Relaxed structures: IrCo2Ni

In IrCo2Ni, every Ir atom was replaced by Fe or Rh. Each began in the structure of IrCo2Ni, and the atoms and the lattice relaxed within its symmetry.

FeCo2Ni (P3m1), held on the lattice of IrCo2Ni, spin-polarized, relaxed in PBE (VASP):
{"group": "P3m1", "cell": {"a": 2.617, "c": 8.182}, "sites": [["Co", "1a", 0, 0, 0.2416], ["Co", "1b", "1/3", "2/3", 0.003], ["Fe", "1b", "1/3", "2/3", 0.5018], ["Ni", "1a", 0, 0, 0.7536]]}
